Relaxed structures: ScHfGa6

In ScHfGa6, every Sc atom was replaced by Ti, Y or Zr. Each began in the structure of ScHfGa6, and the atoms and the lattice relaxed within its symmetry.

ScHfGa6 (P4/mmm), relaxed in SOGGA (VASP):
{"group": "P4/mmm", "cell": {"a": 4.027, "c": 8.054}, "sites": [["Ga", "1c", 0.5, 0.5, 0], ["Ga", "1d", 0.5, 0.5, 0.5], ["Ga", "4i", 0, 0.5, 0.2483], ["Hf", "1b", 0, 0, 0.5], ["Sc", "1a", 0, 0, 0]]}

ScHfGa6 (P4/mmm), relaxed in LDA (VASP):
{"group": "P4/mmm", "cell": {"a": 3.998, "c": 7.99}, "sites": [["Ga", "1c", 0.5, 0.5, 0], ["Ga", "1d", 0.5, 0.5, 0.5], ["Ga", "4i", 0, 0.5, 0.2479], ["Hf", "1b", 0, 0, 0.5], ["Sc", "1a", 0, 0, 0]]}

ScHfGa6 (P4/mmm), relaxed in MS2 (GPAW):
{"group": "P4/mmm", "cell": {"a": 4.055, "c": 8.11}, "sites": [["Ga", "1c", 0.5, 0.5, 0], ["Ga", "1d", 0.5, 0.5, 0.5], ["Ga", "4i", 0, 0.5, 0.2492], ["Hf", "1b", 0, 0, 0.5], ["Sc", "1a", 0, 0, 0]]}

ScHfGa6 (P4/mmm), relaxed in HSE06 (our DFT code):
{"group": "P4/mmm", "cell": {"a": 4.082, "c": 8.199}, "sites": [["Ga", "1c", 0.5, 0.5, 0], ["Ga", "1d", 0.5, 0.5, 0.5], ["Ga", "4i", 0, 0.5, 0.2488], ["Hf", "1b", 0, 0, 0.5], ["Sc", "1a", 0, 0, 0]]}

ScHfGa6 (P4/mmm), relaxed in vdW-DF2 (SIESTA):
{"group": "P4/mmm", "cell": {"a": 4.264, "c": 8.562}, "sites": [["Ga", "1c", 0.5, 0.5, 0], ["Ga", "1d", 0.5, 0.5, 0.5], ["Ga", "4i", 0, 0.5, 0.2501], ["Hf", "1b", 0, 0, 0.5], ["Sc", "1a", 0, 0, 0]]}

TiHfGa6 (P4/mmm), relaxed in PBEsol (our DFT code):
{"group": "P4/mmm", "cell": {"a": 3.988, "c": 7.987}, "sites": [["Ga", "1c", 0.5, 0.5, 0], ["Ga", "1d", 0.5, 0.5, 0.5], ["Ga", "4i", 0, 0.5, 0.2422], ["Hf", "1b", 0, 0, 0.5], ["Ti", "1a", 0, 0, 0]]}

TiHfGa6 (P4/mmm), relaxed in SOGGA (VASP):
{"group": "P4/mmm", "cell": {"a": 3.973, "c": 7.948}, "sites": [["Ga", "1c", 0.5, 0.5, 0], ["Ga", "1d", 0.5, 0.5, 0.5], ["Ga", "4i", 0, 0.5, 0.2424], ["Hf", "1b", 0, 0, 0.5], ["Ti", "1a", 0, 0, 0]]}

TiHfGa6 (P4/mmm), relaxed in LDA (VASP):
{"group": "P4/mmm", "cell": {"a": 3.946, "c": 7.891}, "sites": [["Ga", "1c", 0.5, 0.5, 0], ["Ga", "1d", 0.5, 0.5, 0.5], ["Ga", "4i", 0, 0.5, 0.2421], ["Hf", "1b", 0, 0, 0.5], ["Ti", "1a", 0, 0, 0]]}

TiHfGa6 (P4/mmm), relaxed in MS2 (GPAW):
{"group": "P4/mmm", "cell": {"a": 4.0, "c": 7.992}, "sites": [["Ga", "1c", 0.5, 0.5, 0], ["Ga", "1d", 0.5, 0.5, 0.5], ["Ga", "4i", 0, 0.5, 0.2431], ["Hf", "1b", 0, 0, 0.5], ["Ti", "1a", 0, 0, 0]]}

TiHfGa6 (P4/mmm), relaxed in HSE06 (our DFT code):
{"group": "P4/mmm", "cell": {"a": 4.038, "c": 8.005}, "sites": [["Ga", "1c", 0.5, 0.5, 0], ["Ga", "1d", 0.5, 0.5, 0.5], ["Ga", "4i", 0, 0.5, 0.2422], ["Hf", "1b", 0, 0, 0.5], ["Ti", "1a", 0, 0, 0]]}

YHfGa6 (P4/mmm), relaxed in PBEsol (our DFT code):
{"group": "P4/mmm", "cell": {"a": 4.123, "c": 8.24}, "sites": [["Ga", "1c", 0.5, 0.5, 0], ["Ga", "1d", 0.5, 0.5, 0.5], ["Ga", "4i", 0, 0.5, 0.2578], ["Hf", "1b", 0, 0, 0.5], ["Y", "1a", 0, 0, 0]]}

YHfGa6 (P4/mmm), relaxed in SOGGA (VASP):
{"group": "P4/mmm", "cell": {"a": 4.103, "c": 8.201}, "sites": [["Ga", "1c", 0.5, 0.5, 0], ["Ga", "1d", 0.5, 0.5, 0.5], ["Ga", "4i", 0, 0.5, 0.2575], ["Hf", "1b", 0, 0, 0.5], ["Y", "1a", 0, 0, 0]]}

YHfGa6 (P4/mmm), relaxed in LDA (VASP):
{"group": "P4/mmm", "cell": {"a": 4.077, "c": 8.15}, "sites": [["Ga", "1c", 0.5, 0.5, 0], ["Ga", "1d", 0.5, 0.5, 0.5], ["Ga", "4i", 0, 0.5, 0.2578], ["Hf", "1b", 0, 0, 0.5], ["Y", "1a", 0, 0, 0]]}

YHfGa6 (P4/mmm), relaxed in MS2 (GPAW):
{"group": "P4/mmm", "cell": {"a": 4.131, "c": 8.253}, "sites": [["Ga", "1c", 0.5, 0.5, 0], ["Ga", "1d", 0.5, 0.5, 0.5], ["Ga", "4i", 0, 0.5, 0.2582], ["Hf", "1b", 0, 0, 0.5], ["Y", "1a", 0, 0, 0]]}

YHfGa6 (P4/mmm), relaxed in HSE06 (our DFT code):
{"group": "P4/mmm", "cell": {"a": 4.171, "c": 8.327}, "sites": [["Ga", "1c", 0.5, 0.5, 0], ["Ga", "1d", 0.5, 0.5, 0.5], ["Ga", "4i", 0, 0.5, 0.258], ["Hf", "1b", 0, 0, 0.5], ["Y", "1a", 0, 0, 0]]}

ZrHfGa6 (P4/mmm), relaxed in SOGGA (VASP):
{"group": "P4/mmm", "cell": {"a": 4.004, "c": 8.218}, "sites": [["Ga", "1c", 0.5, 0.5, 0], ["Ga", "1d", 0.5, 0.5, 0.5], ["Ga", "4i", 0, 0.5, 0.2518], ["Hf", "1b", 0, 0, 0.5], ["Zr", "1a", 0, 0, 0]]}

ZrHfGa6 (P4/mmm), relaxed in LDA (VASP):
{"group": "P4/mmm", "cell": {"a": 3.979, "c": 8.173}, "sites": [["Ga", "1c", 0.5, 0.5, 0], ["Ga", "1d", 0.5, 0.5, 0.5], ["Ga", "4i", 0, 0.5, 0.2521], ["Hf", "1b", 0, 0, 0.5], ["Zr", "1a", 0, 0, 0]]}

ZrHfGa6 (P4/mmm), relaxed in MS2 (GPAW):
{"group": "P4/mmm", "cell": {"a": 4.037, "c": 8.218}, "sites": [["Ga", "1c", 0.5, 0.5, 0], ["Ga", "1d", 0.5, 0.5, 0.5], ["Ga", "4i", 0, 0.5, 0.2521], ["Hf", "1b", 0, 0, 0.5], ["Zr", "1a", 0, 0, 0]]}

ZrHfGa6 (P4/mmm), relaxed in HSE06 (our DFT code):
{"group": "P4/mmm", "cell": {"a": 4.095, "c": 8.16}, "sites": [["Ga", "1c", 0.5, 0.5, 0], ["Ga", "1d", 0.5, 0.5, 0.5], ["Ga", "4i", 0, 0.5, 0.2512], ["Hf", "1b", 0, 0, 0.5], ["Zr", "1a", 0, 0, 0]]}

ZrHfGa6 (P4/mmm), relaxed in vdW-DF2 (SIESTA):
{"group": "P4/mmm", "cell": {"a": 4.263, "c": 8.579}, "sites": [["Ga", "1c", 0.5, 0.5, 0], ["Ga", "1d", 0.5, 0.5, 0.5], ["Ga", "4i", 0, 0.5, 0.2526], ["Hf", "1b", 0, 0, 0.5], ["Zr", "1a", 0, 0, 0]]}

TiHfGa6 (P4/mmm), held on the lattice of ScHfGa6, relaxed in r2SCAN (our DFT code):
{"group": "P4/mmm", "cell": {"a": 4.068, "c": 8.121}, "sites": [["Ga", "1c", 0.5, 0.5, 0], ["Ga", "1d", 0.5, 0.5, 0.5], ["Ga", "4i", 0, 0.5, 0.2422], ["Hf", "1b", 0, 0, 0.5], ["Ti", "1a", 0, 0, 0]]}

TiHfGa6 (P4/mmm), held on the lattice of ScHfGa6, relaxed in PBEsol (our DFT code):
{"group": "P4/mmm", "cell": {"a": 4.044, "c": 8.083}, "sites": [["Ga", "1c", 0.5, 0.5, 0], ["Ga", "1d", 0.5, 0.5, 0.5], ["Ga", "4i", 0, 0.5, 0.2422], ["Hf", "1b", 0, 0, 0.5], ["Ti", "1a", 0, 0, 0]]}

TiHfGa6 (P4/mmm), held on the lattice of ScHfGa6, relaxed in SOGGA (VASP):
{"group": "P4/mmm", "cell": {"a": 4.027, "c": 8.054}, "sites": [["Ga", "1c", 0.5, 0.5, 0], ["Ga", "1d", 0.5, 0.5, 0.5], ["Ga", "4i", 0, 0.5, 0.2425], ["Hf", "1b", 0, 0, 0.5], ["Ti", "1a", 0, 0, 0]]}

TiHfGa6 (P4/mmm), held on the lattice of ScHfGa6, relaxed in LDA (VASP):
{"group": "P4/mmm", "cell": {"a": 3.999, "c": 7.99}, "sites": [["Ga", "1c", 0.5, 0.5, 0], ["Ga", "1d", 0.5, 0.5, 0.5], ["Ga", "4i", 0, 0.5, 0.2421], ["Hf", "1b", 0, 0, 0.5], ["Ti", "1a", 0, 0, 0]]}

TiHfGa6 (P4/mmm), held on the lattice of ScHfGa6, relaxed in MS2 (GPAW):
{"group": "P4/mmm", "cell": {"a": 4.055, "c": 8.11}, "sites": [["Ga", "1c", 0.5, 0.5, 0], ["Ga", "1d", 0.5, 0.5, 0.5], ["Ga", "4i", 0, 0.5, 0.2433], ["Hf", "1b", 0, 0, 0.5], ["Ti", "1a", 0, 0, 0]]}

TiHfGa6 (P4/mmm), held on the lattice of ScHfGa6, relaxed in HSE06 (our DFT code):
{"group": "P4/mmm", "cell": {"a": 4.083, "c": 8.196}, "sites": [["Ga", "1c", 0.5, 0.5, 0], ["Ga", "1d", 0.5, 0.5, 0.5], ["Ga", "4i", 0, 0.5, 0.2424], ["Hf", "1b", 0, 0, 0.5], ["Ti", "1a", 0, 0, 0]]}
